Relaxed structures: CoPt3

In CoPt3, one Pt atom in 24 was replaced by Ni, Pd or Au. All runs used one cell of 32 atoms, in which the atoms and the lattice relaxed.

Ni substituting for Pt in CoPt3 (Pm-3m), 1 in 24, spin-polarized, relaxed in r2SCAN:
{"group": "P4/mmm", "cell": {"a": 7.725, "c": 7.7}, "sites": [["Co", "4j", 0.2487, 0.2487, 0], ["Co", "4k", 0.2489, 0.2489, 0.5], ["Ni", "1a", 0, 0, 0], ["Pt", "1b", 0, 0, 0.5], ["Pt", "1c", 0.5, 0.5, 0], ["Pt", "1d", 0.5, 0.5, 0.5], ["Pt", "2e", 0, 0.5, 0.5], ["Pt", "2f", 0, 0.5, 0], ["Pt", "8s", 0, 0.2465, 0.2443], ["Pt", "8t", 0.2489, 0.5, 0.2504]]}

Ni substituting for Pt in CoPt3 (Pm-3m), 1 in 24, spin-polarized, relaxed in PBEsol:
{"group": "P4/mmm", "cell": {"a": 7.648, "c": 7.614}, "sites": [["Co", "4j", 0.2482, 0.2482, 0], ["Co", "4k", 0.2491, 0.2491, 0.5], ["Ni", "1a", 0, 0, 0], ["Pt", "1b", 0, 0, 0.5], ["Pt", "1c", 0.5, 0.5, 0], ["Pt", "1d", 0.5, 0.5, 0.5], ["Pt", "2e", 0, 0.5, 0.5], ["Pt", "2f", 0, 0.5, 0], ["Pt", "8s", 0, 0.2466, 0.2449], ["Pt", "8t", 0.249, 0.5, 0.2503]]}

Ni substituting for Pt in CoPt3 (Pm-3m), 1 in 24, spin-polarized, relaxed in HSE06:
{"group": "P4/mmm", "cell": {"a": 7.749, "c": 7.734}, "sites": [["Co", "4j", 0.2498, 0.2498, 0], ["Co", "4k", 0.249, 0.249, 0.5], ["Ni", "1a", 0, 0, 0], ["Pt", "1b", 0, 0, 0.5], ["Pt", "1c", 0.5, 0.5, 0], ["Pt", "1d", 0.5, 0.5, 0.5], ["Pt", "2e", 0, 0.5, 0.5], ["Pt", "2f", 0, 0.5, 0], ["Pt", "8s", 0, 0.2466, 0.245], ["Pt", "8t", 0.2487, 0.5, 0.2503]]}

Ni substituting for Pt in CoPt3 (Pm-3m), 1 in 24, spin-polarized, relaxed in HSE12s:
{"group": "P4/mmm", "cell": {"a": 7.802, "c": 7.724}, "sites": [["Co", "4j", 0.2517, 0.2517, 0], ["Co", "4k", 0.2488, 0.2488, 0.5], ["Ni", "1a", 0, 0, 0], ["Pt", "1b", 0, 0, 0.5], ["Pt", "1c", 0.5, 0.5, 0], ["Pt", "1d", 0.5, 0.5, 0.5], ["Pt", "2e", 0, 0.5, 0.5], ["Pt", "2f", 0, 0.5, 0], ["Pt", "8s", 0, 0.2469, 0.2449], ["Pt", "8t", 0.2491, 0.5, 0.2512]]}

Pd substituting for Pt in CoPt3 (Pm-3m), 1 in 24, spin-polarized, relaxed in r2SCAN:
{"group": "P4/mmm", "cell": {"a": 7.738, "c": 7.736}, "sites": [["Co", "4j", 0.25, 0.25, 0], ["Co", "4k", 0.25, 0.25, 0.5], ["Pd", "1a", 0, 0, 0], ["Pt", "1b", 0, 0, 0.5], ["Pt", "1c", 0.5, 0.5, 0], ["Pt", "1d", 0.5, 0.5, 0.5], ["Pt", "2e", 0, 0.5, 0.5], ["Pt", "2f", 0, 0.5, 0], ["Pt", "8s", 0, 0.2496, 0.2501], ["Pt", "8t", 0.2498, 0.5, 0.2499]]}

Au substituting for Pt in CoPt3 (Pm-3m), 1 in 24, spin-polarized, relaxed in r2SCAN:
{"group": "P4/mmm", "cell": {"a": 7.753, "c": 7.752}, "sites": [["Au", "1a", 0, 0, 0], ["Co", "4j", 0.2524, 0.2524, 0], ["Co", "4k", 0.2504, 0.2504, 0.5], ["Pt", "1b", 0, 0, 0.5], ["Pt", "1c", 0.5, 0.5, 0], ["Pt", "1d", 0.5, 0.5, 0.5], ["Pt", "2e", 0, 0.5, 0.5], ["Pt", "2f", 0, 0.5, 0], ["Pt", "8s", 0, 0.2511, 0.2525], ["Pt", "8t", 0.2501, 0.5, 0.2499]]}

Au substituting for Pt in CoPt3 (Pm-3m), 1 in 24, spin-polarized, relaxed in PBEsol:
{"group": "P4/mmm", "cell": {"a": 7.671, "c": 7.674}, "sites": [["Au", "1a", 0, 0, 0], ["Co", "4j", 0.2525, 0.2525, 0], ["Co", "4k", 0.2503, 0.2503, 0.5], ["Pt", "1b", 0, 0, 0.5], ["Pt", "1c", 0.5, 0.5, 0], ["Pt", "1d", 0.5, 0.5, 0.5], ["Pt", "2e", 0, 0.5, 0.5], ["Pt", "2f", 0, 0.5, 0], ["Pt", "8s", 0, 0.2514, 0.2525], ["Pt", "8t", 0.2502, 0.5, 0.2499]]}

Au substituting for Pt in CoPt3 (Pm-3m), 1 in 24, spin-polarized, relaxed in HSE06:
{"group": "P4/mmm", "cell": {"a": 7.771, "c": 7.784}, "sites": [["Au", "1a", 0, 0, 0], ["Co", "4j", 0.2523, 0.2523, 0], ["Co", "4k", 0.2502, 0.2502, 0.5], ["Pt", "1b", 0, 0, 0.5], ["Pt", "1c", 0.5, 0.5, 0], ["Pt", "1d", 0.5, 0.5, 0.5], ["Pt", "2e", 0, 0.5, 0.5], ["Pt", "2f", 0, 0.5, 0], ["Pt", "8s", 0, 0.2509, 0.2524], ["Pt", "8t", 0.2501, 0.5, 0.2502]]}

Au substituting for Pt in CoPt3 (Pm-3m), 1 in 24, spin-polarized, relaxed in HSE12s (doubtful):
{"group": "P4/mmm", "cell": {"a": 7.812, "c": 7.791}, "sites": [["Au", "1a", 0, 0, 0], ["Co", "4j", 0.2527, 0.2527, 0], ["Co", "4k", 0.2503, 0.2503, 0.5], ["Pt", "1b", 0, 0, 0.5], ["Pt", "1c", 0.5, 0.5, 0], ["Pt", "1d", 0.5, 0.5, 0.5], ["Pt", "2e", 0, 0.5, 0.5], ["Pt", "2f", 0, 0.5, 0], ["Pt", "8s", 0, 0.2511, 0.2521], ["Pt", "8t", 0.2504, 0.5, 0.2503]]}
